Relaxed structures: CaBiAsO6

Biaxial strain was applied to CaBiAsO6 in the (11-20) plane. Positive strain is tensile. The atoms and the rest of the lattice relaxed, so that the only stress is the imposed one.

CaBiAsO6 (P312), -1% biaxial strain in the (11-20) plane, relaxed in r2SCAN:
{"group": "C2", "cell": {"a": 5.243, "b": 8.924, "c": 4.976, "beta": 90.27}, "sites": [["As", "2b", 0, 0.3326, 0.5], ["Bi", "2b", 0, 0.6678, 0.5], ["Ca", "2a", 0, 0.0006, 0], ["O", "4c", 0.132, 0.4822, 0.716], ["O", "4c", 0.1584, 0.1922, 0.7148], ["O", "4c", 0.2132, 0.8251, 0.7167]]}

CaBiAsO6 (P312), -1% biaxial strain in the (11-20) plane, relaxed in PBEsol:
{"group": "C2", "cell": {"a": 5.25, "b": 8.936, "c": 4.964, "beta": 90.25}, "sites": [["As", "2b", 0, 0.3326, 0.5], ["Bi", "2b", 0, 0.6679, 0.5], ["Ca", "2a", 0, 0.0006, 0], ["O", "4c", 0.1326, 0.4822, 0.7185], ["O", "4c", 0.1582, 0.1919, 0.7174], ["O", "4c", 0.2129, 0.8254, 0.7192]]}

CaBiAsO6 (P312), -0.5% biaxial strain in the (11-20) plane, relaxed in r2SCAN:
{"group": "C2", "cell": {"a": 5.223, "b": 8.969, "c": 5.001, "beta": 90.13}, "sites": [["As", "2b", 0, 0.3329, 0.5], ["Bi", "2b", 0, 0.6672, 0.5], ["Ca", "2a", 0, 0.0003, 0], ["O", "4c", 0.1319, 0.4821, 0.715], ["O", "4c", 0.1578, 0.1926, 0.7145], ["O", "4c", 0.2121, 0.825, 0.7154]]}

CaBiAsO6 (P312), -0.5% biaxial strain in the (11-20) plane, relaxed in PBEsol:
{"group": "C2", "cell": {"a": 5.231, "b": 8.981, "c": 4.99, "beta": 90.12}, "sites": [["As", "2b", 0, 0.333, 0.5], ["Bi", "2b", 0, 0.6673, 0.5], ["Ca", "2a", 0, 0.0003, 0], ["O", "4c", 0.1325, 0.4821, 0.7176], ["O", "4c", 0.1575, 0.1924, 0.717], ["O", "4c", 0.2118, 0.8253, 0.7179]]}

CaBiAsO6 (P312), +0.5% biaxial strain in the (11-20) plane, relaxed in r2SCAN:
{"group": "C2", "cell": {"a": 5.185, "b": 9.059, "c": 5.052, "beta": 90.12}, "sites": [["As", "2b", 0, 0.6663, 0.5], ["Bi", "2b", 0, 0.3339, 0.5], ["Ca", "2a", 0, 0.0004, 0], ["O", "4c", 0.1317, 0.518, 0.2868], ["O", "4c", 0.1566, 0.8065, 0.2863], ["O", "4c", 0.21, 0.1752, 0.2872]]}

CaBiAsO6 (P312), +0.5% biaxial strain in the (11-20) plane, relaxed in PBEsol:
{"group": "C2", "cell": {"a": 5.192, "b": 9.071, "c": 5.04, "beta": 90.12}, "sites": [["As", "2b", 0, 0.6663, 0.5], ["Bi", "2b", 0, 0.3339, 0.5], ["Ca", "2a", 0, 0.0004, 0], ["O", "4c", 0.1322, 0.518, 0.2843], ["O", "4c", 0.1563, 0.8068, 0.2838], ["O", "4c", 0.2097, 0.1749, 0.2846]]}

CaBiAsO6 (P312), +1% biaxial strain in the (11-20) plane, relaxed in r2SCAN:
{"group": "C2", "cell": {"a": 5.167, "b": 9.104, "c": 5.077, "beta": 90.24}, "sites": [["As", "2b", 0, 0.6659, 0.5], ["Bi", "2b", 0, 0.3344, 0.5], ["Ca", "2a", 0, 0.0008, 0], ["O", "4c", 0.1315, 0.5181, 0.2877], ["O", "4c", 0.156, 0.8061, 0.2867], ["O", "4c", 0.209, 0.1753, 0.2884]]}

CaBiAsO6 (P312), +1% biaxial strain in the (11-20) plane, relaxed in PBEsol:
{"group": "C2", "cell": {"a": 5.173, "b": 9.116, "c": 5.065, "beta": 90.23}, "sites": [["As", "2b", 0, 0.6659, 0.5], ["Bi", "2b", 0, 0.3344, 0.5], ["Ca", "2a", 0, 0.0008, 0], ["O", "4c", 0.1321, 0.5181, 0.2852], ["O", "4c", 0.1557, 0.8063, 0.2842], ["O", "4c", 0.2087, 0.175, 0.2859]]}

CaBiAsO6 (P312), +1% biaxial strain in the (11-20) plane, other dimensions held, relaxed in r2SCAN:
{"group": "C2", "cell": {"a": 5.204, "b": 9.104, "c": 5.077, "beta": 90.0}, "sites": [["As", "2b", 0, 0.3338, 0.5], ["Bi", "2b", 0, 0.6661, 0.5], ["Ca", "2a", 0, 0.9995, 0], ["O", "4c", 0.1315, 0.482, 0.7121], ["O", "4c", 0.1572, 0.1939, 0.7127], ["O", "4c", 0.2106, 0.8245, 0.7117]]}

CaBiAsO6 (P312), +1% biaxial strain in the (11-20) plane, other dimensions held, relaxed in PBEsol:
{"group": "C2", "cell": {"a": 5.211, "b": 9.116, "c": 5.065, "beta": 90.0}, "sites": [["As", "2b", 0, 0.3338, 0.5], ["Bi", "2b", 0, 0.6661, 0.5], ["Ca", "2a", 0, 0.9995, 0], ["O", "4c", 0.132, 0.482, 0.7146], ["O", "4c", 0.1569, 0.1936, 0.7152], ["O", "4c", 0.2103, 0.8248, 0.7142]]}
